Y2TaNbO8 (P2)

Y2TaNbO8 was derived from YNbO4 (Pc; itself made from ZrO2 by substitution) by replacing 50% of the Nb by Ta in an ordered pattern.

Method
The geometry is from PBE (Quantum ESPRESSO, 80 Ry cutoff) under symmetry constraints. Single-point runs followed with the hybrid HSE06 (VASP). Values from the machine-learned potential MACE-MPA-0 follow a separate relaxation.

Computing times, on virtual CPUs of a shared server
Method | k-points | One run
PBE (Quantum ESPRESSO) | 5×4×5 | 2.9 min on 6 CPUs
SCAN (VASP) | 5×4×5 | not given
HSE06 (VASP) | 3×3×3 | not given
MACE-MPA-0 | n/a | under 1 s on 1 CPU
One run is the wall time to compute the 12-atom cell from scratch, at fixed geometry with those k-points, plus any analysis of its bands, orbitals and charges, which differs between methods.

The HSE06 k-mesh misses a band edge, which was reached by a step of 0.13 eV along the PBE bands.

Structure
The crystal is monoclinic (P2). Its primitive cell in extended XYZ format, in Å:
12
Lattice="5.1377 0 0.1412 0 5.5006 0 -0.7265 0 5.2852" pbc="T T T"
O 4.471 5.038 4.907
O 4.845 0.47 2.256
O 2.498 0.47 0.598
O 2.309 2.405 2.667
O 2.146 5.038 3.232
O 1.928 3.103 5.299
O 4.689 3.103 2.841
O 5.035 2.405 0.187
Y 0.74 1.297 3.999
Y 1.103 4.194 1.357
Ta 3.308 3.823 4.07
Nb 3.672 1.656 1.427

Y has 8 O at 2.30 to 2.52 Å; Ta has 6 O at 1.88 to 2.23 Å; Nb has 6 O at 1.86 to 2.26 Å.

Stability
At 0 K, MACE-MPA-0 finds no imaginary vibration in a supercell of 48 atoms.

Properties
Band gap (eV): PBE gives 3.57, HSE06 gives 5.06
Formation energy (eV/atom): PBE gives −3.200, MACE-MPA-0 gives −3.349
Volume per atom (Å³): PBE gives 12.49, MACE-MPA-0 gives 12.72
Bulk modulus (GPa): MACE-MPA-0 gives 138
Harmonic-mean electron mass (m_e): PBE gives 3.420
Harmonic-mean hole mass (m_e): PBE gives 1.87

In PBE the gap is indirect; the valence edge is mainly O p; the conduction edge is mainly Nb d.